Relaxed structures: Ga2AsN

In Ga2AsN, every Ga atom was replaced by Al, Sc or In. Each began in the structure of Ga2AsN, and the atoms and the lattice relaxed within its symmetry.

Al2AsN (Cm), relaxed in PBEsol (VASP):
{"group": "Cm", "cell": {"a": 6.198, "b": 10.55, "c": 5.667, "beta": 90.28}, "sites": [["Al", "2a", 0.1036, 0.5, 0.9521], ["Al", "2a", 0.2767, 0, 0.538], ["Al", "4b", 0.1886, 0.14, 0.0447], ["Al", "4b", 0.3726, 0.3012, 0.4473], ["As", "2a", 0.1543, 0.5, 0.3832], ["As", "4b", 0.3404, 0.3257, 0.8749], ["N", "2a", 0.3062, 0, 0.8812], ["N", "4b", 0.178, 0.1559, 0.3809]]}

In2AsN (Cm), relaxed in PBEsol (VASP):
{"group": "Cm", "cell": {"a": 6.788, "b": 11.635, "c": 6.342, "beta": 90.16}, "sites": [["As", "2a", 0.3448, 0, 0.6224], ["As", "4b", 0.1606, 0.1732, 0.1279], ["In", "2a", 0.2124, 0.5, 0.4678], ["In", "2a", 0.3818, 0, 0.0352], ["In", "4b", 0.1366, 0.1916, 0.539], ["In", "4b", 0.3157, 0.3547, 0.9634], ["N", "2a", 0.1868, 0.5, 0.1228], ["N", "4b", 0.3243, 0.3414, 0.6205]]}

Sc2AsN (Cm), held on the lattice of Ga2AsN, relaxed in PBEsol (VASP):
{"group": "Cm", "cell": {"a": 6.218, "b": 10.684, "c": 5.832, "beta": 90.08}, "sites": [["As", "2a", 0.439, 0, 0.642], ["As", "4b", 0.0753, 0.1746, 0.1397], ["N", "2a", 0.1524, 0.5, 0.1258], ["N", "4b", 0.3771, 0.3385, 0.6171], ["Sc", "2a", 0.3187, 0.5, 0.4184], ["Sc", "2a", 0.338, 0, 0.0972], ["Sc", "4b", 0.1925, 0.1859, 0.5517], ["Sc", "4b", 0.2312, 0.3573, 0.9248]]}
